Computed properties of P2Se5 (Fdd2)

This crystal was built from P2O5 (Fdd2) by replacing O by Se.

Method
We optimised the atoms and lattice with plane-wave PBEsol in Quantum ESPRESSO, keeping the symmetry. We then ran the hybrid HSE06 (VASP) on the result. For comparison we relaxed it with the machine-learned potential MACE-MPA-0.

Computing times, on virtual CPUs of a shared server
Method | k-points | One run
PBEsol (Quantum ESPRESSO) | 4×4×4 | 2.5 min on 4 CPUs
r2SCAN (VASP) | 4×4×4 | not given
HSE06 (VASP) | 2×2×2 | not given
MACE-MPA-0 | n/a | under 1 s on 1 CPU
One run is the wall time to compute the 14-atom cell from scratch, at fixed geometry with those k-points, plus any analysis of its bands, orbitals and charges, which differs between methods.

The HSE06 k-mesh misses a band edge, which was reached by a step of 0.29 eV along the PBEsol bands. The formation energy's elemental references include orthorhombic P. In PBEsol, the conduction edge lies off the points of symmetry and was only roughly located, which at times puts the electron mass 10% or more off. In PBEsol, the valence edge lies off the points of symmetry and was only roughly located, which at times puts the hole mass 10% or more off.

Structure
data_P2Se5
_symmetry_space_group_name_H-M 'Fdd2'
_symmetry_Int_Tables_number 43
_cell_length_a 10.117
_cell_length_b 22.523
_cell_length_c 6.92
_cell_angle_alpha 90
_cell_angle_beta 90
_cell_angle_gamma 90
loop_
_atom_site_label
_atom_site_fract_x
_atom_site_fract_y
_atom_site_fract_z
Se1 0.3524 0.0594 0.184
Se2 0 0 0.2104
Se3 0.034 0.1611 0.3785
P1 0.1664 0.1746 0.6542

P has 4 Se at 2.07 to 2.35 Å.

Properties
Property | Method and value
Band gap (eV) | PBEsol gives 0.47, HSE06 gives 1.27
Formation energy (eV/atom) | PBEsol gives 0.125, MACE-MPA-0 gives 0.060
Volume per atom (Å³) | PBEsol gives 28.16, MACE-MPA-0 gives 34.46
Harmonic-mean electron mass (m_e) | PBEsol gives 0.506
Harmonic-mean hole mass (m_e) | PBEsol gives 0.83

In PBEsol the gap is indirect; the valence edge is mainly Se p; the conduction edge is mainly Se p and P s.

Stability
At 0 K, MACE-MPA-0 finds it unstable, with imaginary vibration at the zone centre (down to 25i cm⁻¹). In PBEsol it is unstable against its elements.